Relaxed structures: La2Pd4Zn3In

One point defect at a time was put into La2Pd4Zn3In: La-on-Pd antisite (site 1 of 3); Pd vacancy (site 2 of 3); La vacancy. The perfect cell has 30 atoms. Its lattice was held, and the atoms relaxed.

A neutral La-on-Pd antisite (site 1 of 3) in La2Pd4Zn3In (P-4m2), 30-atom cell, relaxed in r2SCAN:
{"group": "C222", "cell": {"a": 6.182, "b": 18.545, "c": 10.568}, "sites": [["In", "2d", 0, 0, 0.5], ["In", "4h", 0, 0.321, 0.5], ["La", "2a", 0, 0, 0], ["La", "4k", 0.25, 0.25, 0.224], ["La", "8l", 0.2497, 0.0913, 0.7427], ["Pd", "2b", 0, 0.5, 0], ["Pd", "4g", 0, 0.1553, 0], ["Pd", "4g", 0, 0.3436, 0], ["Pd", "4k", 0.25, 0.25, 0.665], ["Pd", "8l", 0.2481, 0.4117, 0.3762], ["Zn", "2c", 0, 0.5, 0.5], ["Zn", "4h", 0, 0.1733, 0.5], ["Zn", "4k", 0.25, 0.25, 0.903], ["Zn", "8l", 0.2205, 0.4151, 0.1494]]}

A neutral La-on-Pd antisite (site 1 of 3) in La2Pd4Zn3In (P-4m2), 30-atom cell, relaxed in PBEsol:
{"group": "C222", "cell": {"a": 5.957, "b": 17.871, "c": 10.992}, "sites": [["In", "2d", 0, 0, 0.5], ["In", "4h", 0, 0.3205, 0.5], ["La", "2a", 0, 0, 0], ["La", "4k", 0.25, 0.25, 0.2225], ["La", "8l", 0.2426, 0.0895, 0.7403], ["Pd", "2b", 0, 0.5, 0], ["Pd", "4g", 0, 0.1558, 0], ["Pd", "4g", 0, 0.3435, 0], ["Pd", "4k", 0.25, 0.25, 0.6668], ["Pd", "8l", 0.2438, 0.412, 0.3692], ["Zn", "2c", 0, 0.5, 0.5], ["Zn", "4h", 0, 0.1703, 0.5], ["Zn", "4k", 0.25, 0.25, 0.8951], ["Zn", "8l", 0.2177, 0.4157, 0.1507]]}

A neutral Pd vacancy (site 2 of 3) in La2Pd4Zn3In (P-4m2), 30-atom cell, relaxed in r2SCAN:
{"group": "C222", "cell": {"a": 6.182, "b": 18.545, "c": 10.568}, "sites": [["In", "2d", 0, 0, 0.5], ["In", "4h", 0, 0.3398, 0.5], ["La", "4k", 0.25, 0.25, 0.2394], ["La", "8l", 0.2342, 0.0832, 0.7683], ["Pd", "2a", 0, 0, 0], ["Pd", "4g", 0, 0.1646, 0], ["Pd", "4g", 0, 0.3226, 0], ["Pd", "4k", 0.25, 0.25, 0.6334], ["Pd", "8l", 0.2441, 0.4206, 0.3416], ["Zn", "2c", 0, 0.5, 0.5], ["Zn", "4h", 0, 0.1614, 0.5], ["Zn", "4k", 0.25, 0.25, 0.8689], ["Zn", "8l", 0.2167, 0.4208, 0.1004]]}

A neutral Pd vacancy (site 2 of 3) in La2Pd4Zn3In (P-4m2), 30-atom cell, relaxed in PBEsol:
{"group": "C222", "cell": {"a": 5.957, "b": 17.871, "c": 10.992}, "sites": [["In", "2d", 0, 0, 0.5], ["In", "4h", 0, 0.34, 0.5], ["La", "4k", 0.25, 0.25, 0.2427], ["La", "8l", 0.2283, 0.0842, 0.7669], ["Pd", "2a", 0, 0, 0], ["Pd", "4g", 0, 0.1634, 0], ["Pd", "4g", 0, 0.321, 0], ["Pd", "4k", 0.25, 0.25, 0.6388], ["Pd", "8l", 0.2407, 0.4214, 0.336], ["Zn", "2c", 0, 0.5, 0.5], ["Zn", "4h", 0, 0.1619, 0.5], ["Zn", "4k", 0.25, 0.25, 0.8651], ["Zn", "8l", 0.2084, 0.4225, 0.1027]]}

A neutral La vacancy in La2Pd4Zn3In (P-4m2), 30-atom cell, relaxed in r2SCAN:
29
Lattice="4.3711 -4.3711 0 8.7422 4.3711 0 0 0 10.568" pbc="T T T"
Pd 6.557 -2.186 0.024
Pd 4.371 0 0.025
Zn 2.1 -0.082 1.218
Zn 6.643 0.082 1.218
Zn 10.928 0 1.469
La 4.367 -2.183 2.472
La 4.375 2.183 2.472
Pd 6.426 -0.095 3.693
Pd 2.316 0.095 3.693
Pd 10.928 0 3.922
In 0.11 -0.08 5.172
In 8.632 0.08 5.172
Zn 6.557 -2.186 5.304
Zn 2.182 -2.143 5.264
Zn 6.56 2.143 5.264
In 4.371 0 5.366
Pd 4.369 -2.264 6.789
Pd 8.744 -2.107 6.789
Pd 8.742 2.186 6.804
La 10.928 0 7.988
La 2.185 0.007 8.142
La 6.557 -0.007 8.142
Zn 4.348 -2.205 9.304
Zn 8.765 -2.166 9.304
Zn 8.742 2.186 9.29
Pd 8.846 0.016 10.566
Pd 13.009 -0.016 10.566
Pd 10.91 2.083 10.565
Pd 6.574 2.288 10.565

A neutral La vacancy in La2Pd4Zn3In (P-4m2), 30-atom cell, relaxed in PBEsol:
29
Lattice="4.2123 -4.2123 0 8.4246 4.2123 0 0 0 10.992" pbc="T T T"
Pd 4.212 0 0.047
Pd 6.318 -2.106 0.058
Zn 2.03 -0.084 1.369
Zn 6.395 0.084 1.369
Zn 10.531 0 1.455
La 4.217 -2.112 2.612
La 8.42 -2.1 2.612
Pd 6.213 -0.057 3.84
Pd 2.212 0.057 3.84
Pd 10.531 0 3.923
In 8.365 0.069 5.402
In 8.484 4.143 5.402
Zn 2.122 -2.108 5.477
Zn 6.318 -2.106 5.5
Zn 6.302 2.108 5.477
In 4.212 0 5.575
Pd 4.227 -2.18 7.125
Pd 8.409 -2.032 7.125
Pd 8.425 2.106 7.121
La 2.106 -0.011 8.42
La 6.319 0.011 8.42
La 10.531 0 8.351
Zn 4.224 -2.103 9.631
Zn 8.413 -2.109 9.631
Zn 8.425 2.106 9.61
Pd 8.47 0.004 10.965
Pd 12.592 -0.004 10.965
Pd 10.53 2.057 10.959
Pd 6.319 2.155 10.959
